Relaxed structures: LiLa2RuO6

Biaxial strain was applied to LiLa2RuO6 in the (010) plane. Positive strain is tensile. The atoms and the rest of the lattice relaxed, so that the only stress is the imposed one.

LiLa2RuO6 (P21/c), spin-polarized, relaxed in PBE (Quantum ESPRESSO):
{"group": "P2_1/c", "cell": {"a": 5.563, "b": 5.781, "c": 9.625, "beta": 125.17}, "sites": [["La", "4e", 0.2624, 0.0584, 0.2512], ["Li", "2b", 0.5, 0, 0], ["O", "4e", 0.1555, 0.0255, 0.742], ["O", "4e", 0.2355, 0.7166, 0.5476], ["O", "4e", 0.3308, 0.1904, 0.5436], ["Ru", "2c", 0, 0, 0.5]]}

LiLa2RuO6 (P21/c), -0.75% biaxial strain in the (010) plane, spin-polarized, relaxed in PBE (Quantum ESPRESSO):
{"group": "P2_1/c", "cell": {"a": 5.522, "b": 5.838, "c": 9.553, "beta": 125.17}, "sites": [["La", "4e", 0.263, 0.0623, 0.2508], ["Li", "2b", 0.5, 0, 0], ["O", "4e", 0.1583, 0.0259, 0.7436], ["O", "4e", 0.2332, 0.717, 0.5472], ["O", "4e", 0.3327, 0.1881, 0.5429], ["Ru", "2c", 0, 0, 0.5]]}

LiLa2RuO6 (P21/c), -1.5% biaxial strain in the (010) plane, spin-polarized, relaxed in PBE (Quantum ESPRESSO):
{"group": "P2_1/c", "cell": {"a": 5.48, "b": 5.9, "c": 9.481, "beta": 125.17}, "sites": [["La", "4e", 0.2637, 0.0663, 0.2503], ["Li", "2b", 0.5, 0, 0], ["O", "4e", 0.161, 0.0264, 0.7452], ["O", "4e", 0.2308, 0.7175, 0.547], ["O", "4e", 0.3349, 0.1857, 0.5424], ["Ru", "2c", 0, 0, 0.5]]}

LiLa2RuO6 (P21/c), -2.25% biaxial strain in the (010) plane, spin-polarized, relaxed in PBE (Quantum ESPRESSO):
{"group": "P2_1/c", "cell": {"a": 5.438, "b": 5.962, "c": 9.408, "beta": 125.17}, "sites": [["La", "4e", 0.2645, 0.0702, 0.2498], ["Li", "2b", 0.5, 0, 0], ["O", "4e", 0.1635, 0.0267, 0.7468], ["O", "4e", 0.2285, 0.7181, 0.5468], ["O", "4e", 0.3371, 0.1832, 0.542], ["Ru", "2c", 0, 0, 0.5]]}

LiLa2RuO6 (P21/c), -2.25% biaxial strain in the (010) plane, other dimensions held, spin-polarized, relaxed in PBE (Quantum ESPRESSO):
{"group": "P2_1/c", "cell": {"a": 5.438, "b": 5.781, "c": 9.408, "beta": 125.17}, "sites": [["La", "4e", 0.2619, 0.0596, 0.2501], ["Li", "2b", 0.5, 0, 0], ["O", "4e", 0.1676, 0.0217, 0.7467], ["O", "4e", 0.2348, 0.7167, 0.5436], ["O", "4e", 0.3316, 0.1928, 0.5407], ["Ru", "2c", 0, 0, 0.5]]}
